Relaxed structures: Zn4AsPN6

In Zn4AsPN6, every As atom was replaced by V, Sb or Ta. Each began in the structure of Zn4AsPN6, and the atoms and the lattice relaxed within its symmetry.

Zn4AsPN6 (Cm), relaxed in HSE06:
{"group": "Cm", "cell": {"a": 5.524, "b": 9.484, "c": 5.036, "beta": 90.28}, "sites": [["As", "2a", 0.1586, 0.5, 0.5118], ["N", "2a", 0.1184, 0.5, 0.1451], ["N", "2a", 0.3632, 0, 0.6741], ["N", "4b", 0.196, 0.1426, 0.1002], ["N", "4b", 0.3132, 0.3463, 0.6013], ["P", "2a", 0.3347, 0, 0.0126], ["Zn", "4b", 0.1605, 0.1635, 0.4978], ["Zn", "4b", 0.3428, 0.331, 0.9996]]}

Zn4VPN6 (Cm), relaxed in PBEsol:
{"group": "Cm", "cell": {"a": 5.452, "b": 9.319, "c": 5.132, "beta": 90.15}, "sites": [["N", "2a", 0.1179, 0.5, 0.1362], ["N", "2a", 0.3565, 0, 0.6833], ["N", "4b", 0.1897, 0.1459, 0.106], ["N", "4b", 0.3211, 0.3484, 0.6042], ["P", "2a", 0.3314, 0, 0.0119], ["V", "2a", 0.1562, 0.5, 0.5048], ["Zn", "4b", 0.1701, 0.163, 0.4951], ["Zn", "4b", 0.3381, 0.3336, 0.9973]]}

Zn4VPN6 (Cm), relaxed in r2SCAN:
{"group": "Cm", "cell": {"a": 5.478, "b": 9.359, "c": 5.13, "beta": 90.2}, "sites": [["N", "2a", 0.1165, 0.5, 0.136], ["N", "2a", 0.3572, 0, 0.6835], ["N", "4b", 0.1911, 0.1448, 0.1049], ["N", "4b", 0.3201, 0.3487, 0.6031], ["P", "2a", 0.3318, 0, 0.0116], ["V", "2a", 0.1565, 0.5, 0.5057], ["Zn", "4b", 0.1692, 0.1629, 0.4957], ["Zn", "4b", 0.3386, 0.3332, 0.9985]]}

Zn4SbPN6 (Cm), relaxed in HSE06:
{"group": "Cm", "cell": {"a": 5.62, "b": 9.669, "c": 5.168, "beta": 90.38}, "sites": [["N", "2a", 0.1141, 0.5, 0.1192], ["N", "2a", 0.3401, 0, 0.6835], ["N", "4b", 0.1942, 0.1409, 0.1069], ["N", "4b", 0.3266, 0.3342, 0.6088], ["P", "2a", 0.3265, 0, 0.0112], ["Sb", "2a", 0.1574, 0.5, 0.5096], ["Zn", "4b", 0.1625, 0.1624, 0.4964], ["Zn", "4b", 0.3476, 0.3244, 0.9967]]}

Zn4SbPN6 (Cm), relaxed in r2SCAN:
{"group": "Cm", "cell": {"a": 5.604, "b": 9.643, "c": 5.18, "beta": 90.39}, "sites": [["N", "2a", 0.1158, 0.5, 0.117], ["N", "2a", 0.3377, 0, 0.6832], ["N", "4b", 0.1932, 0.1415, 0.1078], ["N", "4b", 0.3283, 0.3329, 0.6106], ["P", "2a", 0.3257, 0, 0.0108], ["Sb", "2a", 0.1585, 0.5, 0.5093], ["Zn", "4b", 0.163, 0.1623, 0.4953], ["Zn", "4b", 0.3467, 0.3245, 0.9968]]}

Zn4TaPN6 (Cm), relaxed in PBEsol:
{"group": "Cm", "cell": {"a": 5.529, "b": 9.456, "c": 5.228, "beta": 90.3}, "sites": [["N", "2a", 0.1169, 0.5, 0.1182], ["N", "2a", 0.3408, 0, 0.6896], ["N", "4b", 0.1916, 0.1446, 0.1108], ["N", "4b", 0.3294, 0.3399, 0.6106], ["P", "2a", 0.3264, 0, 0.0112], ["Ta", "2a", 0.151, 0.5, 0.5019], ["Zn", "4b", 0.1675, 0.1632, 0.4946], ["Zn", "4b", 0.3439, 0.3287, 0.9942]]}

Zn4TaPN6 (Cm), relaxed in r2SCAN:
{"group": "Cm", "cell": {"a": 5.559, "b": 9.504, "c": 5.223, "beta": 90.32}, "sites": [["N", "2a", 0.1149, 0.5, 0.1189], ["N", "2a", 0.3418, 0, 0.6896], ["N", "4b", 0.1928, 0.1434, 0.1098], ["N", "4b", 0.3282, 0.3403, 0.6092], ["P", "2a", 0.3268, 0, 0.0109], ["Ta", "2a", 0.1513, 0.5, 0.503], ["Zn", "4b", 0.1666, 0.1632, 0.4957], ["Zn", "4b", 0.3449, 0.3279, 0.9948]]}

Zn4TaPN6 (Cm), held on the lattice of Zn4AsPN6, relaxed in HSE06:
{"group": "Cm", "cell": {"a": 5.524, "b": 9.484, "c": 5.036, "beta": 90.29}, "sites": [["N", "2a", 0.1149, 0.5, 0.1127], ["N", "2a", 0.3383, 0, 0.6819], ["N", "4b", 0.1934, 0.1429, 0.1082], ["N", "4b", 0.3284, 0.3398, 0.6069], ["P", "2a", 0.3252, 0, 0.0091], ["Ta", "2a", 0.1534, 0.5, 0.5045], ["Zn", "4b", 0.1671, 0.1636, 0.5002], ["Zn", "4b", 0.3452, 0.3273, 0.0014]]}

Zn4TaPN6 (Cm), held on the lattice of Zn4AsPN6, relaxed in PBEsol:
{"group": "Cm", "cell": {"a": 5.492, "b": 9.425, "c": 5.052, "beta": 90.37}, "sites": [["N", "2a", 0.118, 0.5, 0.1111], ["N", "2a", 0.3358, 0, 0.6817], ["N", "4b", 0.1916, 0.1446, 0.1099], ["N", "4b", 0.3308, 0.339, 0.6096], ["P", "2a", 0.3245, 0, 0.0094], ["Ta", "2a", 0.153, 0.5, 0.5031], ["Zn", "4b", 0.1682, 0.1638, 0.4985], ["Zn", "4b", 0.3437, 0.3282, 0.0001]]}

Zn4TaPN6 (Cm), held on the lattice of Zn4AsPN6, relaxed in r2SCAN:
{"group": "Cm", "cell": {"a": 5.51, "b": 9.457, "c": 5.046, "beta": 90.32}, "sites": [["N", "2a", 0.1166, 0.5, 0.1114], ["N", "2a", 0.3366, 0, 0.6818], ["N", "4b", 0.1928, 0.1435, 0.1091], ["N", "4b", 0.3295, 0.3392, 0.6084], ["P", "2a", 0.325, 0, 0.009], ["Ta", "2a", 0.1533, 0.5, 0.5039], ["Zn", "4b", 0.1673, 0.1638, 0.4994], ["Zn", "4b", 0.3447, 0.3276, 0.0008]]}
